BaHfS3 (R-3c)

The starting structure is a calculated one from the Alexandria database (agm003139821).

Our DFT code relaxed the cell in HSE06, with our DFT code's soft PAW datasets, plane waves to 420 eV, Gaussian smearing of 0.02 eV. That geometry also served for r2SCAN+SOC (our DFT code). A copy was also relaxed with r2SCAN (our DFT code).

Computing times, on virtual CPUs of a shared AMD EPYC server
Method | k-points | One run
HSE06 (our DFT code) | 4×4×4 | 66 s on 2 CPUs
HSE06 (VASP) | 3×3×3 | not given
r2SCAN (our DFT code) | 4×4×4 | 32 s on 1 CPU
r2SCAN+SOC (our DFT code) | 4×4×4 | 42 s on 2 CPUs
SCAN+rVV10 (VASP) | 4×4×4 | not given
SOGGA11-X (VASP) | 3×3×3 | not given
One run is the wall time to compute the 10-atom cell from scratch, at fixed geometry with those k-points, plus any analysis of its bands, orbitals and charges, which differs between methods. Semilocal runs correct the energies, forces and stresses of HSE06 (VASP) for a coarse k-mesh, and a single run's time leaves them out.

The formation energy's elemental references include the S8 molecule.

data_BaHfS3
_symmetry_space_group_name_H-M 'R-3c'
_symmetry_Int_Tables_number 167
_cell_length_a 7.088
_cell_length_b 7.088
_cell_length_c 16.985
_cell_angle_alpha 90
_cell_angle_beta 90
_cell_angle_gamma 120
loop_
_atom_site_label
_atom_site_fract_x
_atom_site_fract_y
_atom_site_fract_z
S1 0 0.4445 0.25
Ba1 0 0 0.25
Hf1 0 0 0

Hf has 6 S at 2.52 Å.

Band gap (eV): HSE06 gives 2.00, r2SCAN gives 1.51, r2SCAN+SOC gives 1.43
Formation energy (eV/atom): HSE06 gives −2.039, r2SCAN gives −2.157
Volume per atom (Å³): HSE06 gives 24.64, r2SCAN gives 24.70
Harmonic-mean electron mass (m_e): r2SCAN gives 0.334

In HSE06 the gap is direct; the valence edge is mainly S p; the conduction edge is mainly Hf d. SOGGA11-X typically makes a semiconductor's gap 1.6 eV too wide. The hybrid SOGGA11-X in the program VASP disagrees on the band gap, giving 3.63 eV.

A sample of this composition has been made, with a cell that fits Pnma (Romagnoli et al., 2025).

At 0 K, PBEsol in our DFT code finds it unstable, with imaginary vibration at the zone centre (down to 29i cm⁻¹).